Crystal record: NbRu4Ge3 (Pmmm)

NbRu4Ge3 was modelled from TiRu4Si3 (Pmmm) by replacing Si by Ge, then replacing Ti by Nb.

How was it computed?
Structure relaxed by r2SCAN in the program VASP. Relaxed separately: the machine-learned potential PET-MAD-S 1.6.

Computing times, on virtual CPUs of a shared Intel Xeon server
Method | k-points | One run
r2SCAN (VASP) | 12×9×5 | not given
r2SCAN (GPAW) | 12×9×5 | 2.7 min on 8 CPUs
v2-sregTM (VASP) | 12×9×5 | not given
PET-MAD-S 1.6 | n/a | under 1 s on 1 CPU
One run is the wall time to compute the 8-atom cell from scratch, at fixed geometry with those k-points, plus any analysis of its bands, orbitals and charges, which differs between methods.

The density of states is a broadened average over interpolated bands, and can be 20% or more from the value at the Fermi level itself.

Where are the atoms?
The crystal is orthorhombic (Pmmm). Its primitive cell in POSCAR format:
NbRu4Ge3
1.0
3.0869 0 0
0 4.2868 0
0 0 8.6003
Ge Nb Ru
3 1 4
Direct
0 0 0.5
0 0.5 0.2499
0 0.5 0.7501
0 0 0
0.5 0.5 0
0.5 0.5 0.5
0.5 0 0.2552
0.5 0 0.7448

What is known of its stability?
At 0 K, PET-MAD-S 1.6 finds no imaginary vibration in a supercell of 64 atoms.

What does the calculation predict?
Formation energy (eV/atom): r2SCAN gives −0.254, PET-MAD-S 1.6 gives −0.234
Volume per atom (Å³): r2SCAN gives 14.23, PET-MAD-S 1.6 gives 14.26
Bulk modulus (GPa): PET-MAD-S 1.6 gives 196
Density of states at E_F (states/eV per atom): r2SCAN gives 0.37

It has no band gap in r2SCAN, and the states at the Fermi level are mainly Ru d and Nb d.